Relaxed structures: Y4Ir2Pd

In Y4Ir2Pd, one Y atom in 16 (7-fold site) was replaced by Zr or Lu. All runs used one cell of 28 atoms, in which the atoms and the lattice relaxed.

Y4Ir2Pd (R-3m), relaxed in PBEsol:
{"group": "R-3m", "cell": {"a": 4.79, "c": 23.408}, "sites": [["Ir", "6c", 0, 0, 0.2509], ["Pd", "3a", 0, 0, 0], ["Y", "6c", 0, 0, 0.127], ["Y", "6c", 0, 0, 0.3778]]}

Y4Ir2Pd (R-3m), relaxed in r2SCAN+SOC:
{"group": "R-3m", "cell": {"a": 4.833, "c": 23.641}, "sites": [["Ir", "6c", 0, 0, 0.2506], ["Pd", "3a", 0, 0, 0], ["Y", "6c", 0, 0, 0.127], ["Y", "6c", 0, 0, 0.3777]]}

Y4Ir2Pd (R-3m), relaxed in HSE06:
{"group": "R-3m", "cell": {"a": 4.832, "c": 23.618}, "sites": [["Ir", "6c", 0, 0, 0.2509], ["Pd", "3a", 0, 0, 0], ["Y", "6c", 0, 0, 0.1272], ["Y", "6c", 0, 0, 0.378]]}

Zr substituting for Y (7-fold site) in Y4Ir2Pd (R-3m), 1 in 16, relaxed in r2SCAN:
{"group": "R3m", "cell": {"a": 9.631, "c": 23.652}, "sites": [["Ir", "3a", 0, 0, 0.2496], ["Ir", "3a", 0, 0, 0.754], ["Ir", "9b", 0.0011, 0.5006, 0.7505], ["Ir", "9b", 0.1727, 0.3455, 0.581], ["Pd", "3a", 0, 0, 0.5012], ["Pd", "9b", 0.0094, 0.5047, 0.5009], ["Y", "3a", 0, 0, 0.1235], ["Y", "3a", 0, 0, 0.3721], ["Y", "3a", 0, 0, 0.6272], ["Y", "9b", 0.0005, 0.5002, 0.8777], ["Y", "9b", 0.0006, 0.5003, 0.1221], ["Y", "9b", 0.0041, 0.502, 0.6266], ["Y", "9b", 0.167, 0.334, 0.7066], ["Zr", "3a", 0, 0, 0.8762]]}

Zr substituting for Y (7-fold site) in Y4Ir2Pd (R-3m), 1 in 16, relaxed in PBEsol:
{"group": "R3m", "cell": {"a": 9.546, "c": 23.403}, "sites": [["Ir", "3a", 0, 0, 0.2492], ["Ir", "3a", 0, 0, 0.7544], ["Ir", "9b", 0.0012, 0.5006, 0.7509], ["Ir", "9b", 0.1727, 0.3454, 0.5806], ["Pd", "3a", 0, 0, 0.5012], ["Pd", "9b", 0.0092, 0.5046, 0.5009], ["Y", "3a", 0, 0, 0.1235], ["Y", "3a", 0, 0, 0.3721], ["Y", "3a", 0, 0, 0.6273], ["Y", "9b", 0.0004, 0.5002, 0.8778], ["Y", "9b", 0.0008, 0.5004, 0.1219], ["Y", "9b", 0.0038, 0.5019, 0.6268], ["Y", "9b", 0.167, 0.3341, 0.7065], ["Zr", "3a", 0, 0, 0.8761]]}

Zr substituting for Y (7-fold site) in Y4Ir2Pd (R-3m), 1 in 16, relaxed in r2SCAN+SOC:
{"group": "R3m", "cell": {"a": 9.635, "c": 23.618}, "sites": [["Ir", "3a", 0, 0, 0.2459], ["Ir", "3a", 0, 0, 0.7505], ["Ir", "9b", 0.0121, 0.506, 0.7524], ["Ir", "9b", 0.1672, 0.3344, 0.5827], ["Pd", "3a", 0, 0, 0.4989], ["Pd", "9b", 0.1713, 0.3426, 0.8324], ["Y", "3a", 0, 0, 0.3727], ["Y", "3a", 0, 0, 0.628], ["Y", "3a", 0, 0, 0.8766], ["Y", "9b", 0.0008, 0.5004, 0.6268], ["Y", "9b", 0.1669, 0.3338, 0.4556], ["Y", "9b", 0.167, 0.3339, 0.2113], ["Y", "9b", 0.1687, 0.3373, 0.7066], ["Zr", "3a", 0, 0, 0.1239]]}

Zr substituting for Y (7-fold site) in Y4Ir2Pd (R-3m), 1 in 16, relaxed in HSE06:
{"group": "R3m", "cell": {"a": 9.627, "c": 23.604}, "sites": [["Ir", "3a", 0, 0, 0.2454], ["Ir", "3a", 0, 0, 0.7509], ["Ir", "9b", 0.0126, 0.5063, 0.7529], ["Ir", "9b", 0.1672, 0.3344, 0.5824], ["Pd", "3a", 0, 0, 0.4988], ["Pd", "9b", 0.1714, 0.3428, 0.8324], ["Y", "3a", 0, 0, 0.3726], ["Y", "3a", 0, 0, 0.6283], ["Y", "3a", 0, 0, 0.8769], ["Y", "9b", 0.0005, 0.5002, 0.6269], ["Y", "9b", 0.1668, 0.3337, 0.2114], ["Y", "9b", 0.1669, 0.3337, 0.4553], ["Y", "9b", 0.169, 0.3381, 0.7066], ["Zr", "3a", 0, 0, 0.1237]]}

Lu substituting for Y (7-fold site) in Y4Ir2Pd (R-3m), 1 in 16, relaxed in r2SCAN:
{"group": "R3m", "cell": {"a": 9.645, "c": 23.658}, "sites": [["Ir", "3a", 0, 0, 0.2495], ["Ir", "3a", 0, 0, 0.7511], ["Ir", "9b", 0.0003, 0.5001, 0.7505], ["Ir", "9b", 0.1679, 0.3358, 0.5825], ["Lu", "3a", 0, 0, 0.8763], ["Pd", "3a", 0, 0, 0.4999], ["Pd", "9b", 0.0032, 0.5016, 0.5005], ["Y", "3a", 0, 0, 0.1226], ["Y", "3a", 0, 0, 0.3723], ["Y", "3a", 0, 0, 0.6269], ["Y", "9b", 0.0002, 0.5001, 0.8779], ["Y", "9b", 0.0005, 0.5002, 0.3732], ["Y", "9b", 0.0036, 0.5018, 0.6267], ["Y", "9b", 0.1668, 0.3335, 0.4559]]}

Lu substituting for Y (7-fold site) in Y4Ir2Pd (R-3m), 1 in 16, relaxed in PBEsol:
{"group": "R3m", "cell": {"a": 9.56, "c": 23.406}, "sites": [["Ir", "3a", 0, 0, 0.2514], ["Ir", "3a", 0, 0, 0.749], ["Ir", "9b", 0.0002, 0.5001, 0.251], ["Ir", "9b", 0.1678, 0.3356, 0.0821], ["Lu", "3a", 0, 0, 0.3765], ["Pd", "3a", 0, 0, 0.9999], ["Pd", "9b", 0.0027, 0.5013, 0.0004], ["Y", "3a", 0, 0, 0.1269], ["Y", "3a", 0, 0, 0.6224], ["Y", "3a", 0, 0, 0.8724], ["Y", "9b", 0.0002, 0.5001, 0.378], ["Y", "9b", 0.0005, 0.5002, 0.8731], ["Y", "9b", 0.0033, 0.5017, 0.1267], ["Y", "9b", 0.1668, 0.3335, 0.9558]]}

Lu substituting for Y (7-fold site) in Y4Ir2Pd (R-3m), 1 in 16, relaxed in r2SCAN+SOC:
{"group": "R3m", "cell": {"a": 9.645, "c": 23.634}, "sites": [["Ir", "3a", 0, 0, 0.2487], ["Ir", "3a", 0, 0, 0.7507], ["Ir", "9b", 0.0027, 0.5013, 0.751], ["Ir", "9b", 0.1668, 0.3337, 0.5827], ["Lu", "3a", 0, 0, 0.1236], ["Pd", "3a", 0, 0, 0.5001], ["Pd", "9b", 0.1684, 0.3368, 0.8328], ["Y", "3a", 0, 0, 0.3731], ["Y", "3a", 0, 0, 0.6277], ["Y", "3a", 0, 0, 0.8774], ["Y", "9b", 0.0002, 0.5001, 0.8774], ["Y", "9b", 0.1668, 0.3336, 0.4554], ["Y", "9b", 0.1669, 0.3338, 0.9602], ["Y", "9b", 0.1685, 0.3369, 0.7067]]}

Lu substituting for Y (7-fold site) in Y4Ir2Pd (R-3m), 1 in 16, relaxed in HSE06:
{"group": "R3m", "cell": {"a": 9.647, "c": 23.615}, "sites": [["Ir", "3a", 0, 0, 0.2513], ["Ir", "3a", 0, 0, 0.749], ["Ir", "9b", 0.0002, 0.5001, 0.251], ["Ir", "9b", 0.1675, 0.3351, 0.0822], ["Lu", "3a", 0, 0, 0.3769], ["Pd", "3a", 0, 0, 0.9999], ["Pd", "9b", 0.0021, 0.5011, 0.0003], ["Y", "3a", 0, 0, 0.1271], ["Y", "3a", 0, 0, 0.6222], ["Y", "3a", 0, 0, 0.8723], ["Y", "9b", 0.0001, 0.5001, 0.3782], ["Y", "9b", 0.0004, 0.5002, 0.873], ["Y", "9b", 0.0029, 0.5015, 0.1269], ["Y", "9b", 0.1668, 0.3335, 0.9556]]}
